Relaxed structures: NbHf3O8

A uniaxial stress strained NbHf3O8 along [100]. Positive strain is tensile. Indices refer to the conventional cell of the ordered crystal (C222). On the tetragonal axes of the simpler crystal in which Hf and Nb aren't told apart, [100] is of the type <110>. The atoms and the rest of the lattice relaxed, so that the only stress is the imposed one.

NbHf3O8 (C222), +0.8% uniaxial strain along [100], relaxed in PBEsol (VASP):
{"group": "C222", "cell": {"a": 5.673, "b": 10.267, "c": 5.593}, "sites": [["Hf", "2a", 0, 0, 0], ["Hf", "4k", 0.25, 0.25, 0.2499], ["Nb", "2c", 0, 0.5, 0.5], ["O", "4g", 0, 0.2044, 0], ["O", "4h", 0, 0.2985, 0.5], ["O", "8l", 0.2485, 0.4559, 0.2532]]}

NbHf3O8 (C222), +1.6% uniaxial strain along [100], relaxed in PBEsol (VASP):
{"group": "C222", "cell": {"a": 5.718, "b": 10.248, "c": 5.564}, "sites": [["Hf", "2a", 0, 0, 0], ["Hf", "4k", 0.25, 0.25, 0.2499], ["Nb", "2c", 0, 0.5, 0.5], ["O", "4g", 0, 0.2047, 0], ["O", "4h", 0, 0.2983, 0.5], ["O", "8l", 0.2487, 0.4561, 0.2534]]}

NbHf3O8 (C222), +2.4% uniaxial strain along [100], relaxed in PBEsol (VASP):
{"group": "C222", "cell": {"a": 5.763, "b": 10.23, "c": 5.535}, "sites": [["Hf", "2a", 0, 0, 0], ["Hf", "4k", 0.25, 0.25, 0.2499], ["Nb", "2c", 0, 0.5, 0.5], ["O", "4g", 0, 0.205, 0], ["O", "4h", 0, 0.2982, 0.5], ["O", "8l", 0.2489, 0.4563, 0.2536]]}

NbHf3O8 (C222), +2.4% uniaxial strain along [100], other dimensions held, relaxed in PBEsol (VASP):
{"group": "C222", "cell": {"a": 5.763, "b": 10.287, "c": 5.622}, "sites": [["Hf", "2a", 0, 0, 0], ["Hf", "4k", 0.25, 0.25, 0.2497], ["Nb", "2c", 0, 0.5, 0.5], ["O", "4g", 0, 0.2045, 0], ["O", "4h", 0, 0.2987, 0.5], ["O", "8l", 0.2487, 0.4558, 0.2532]]}
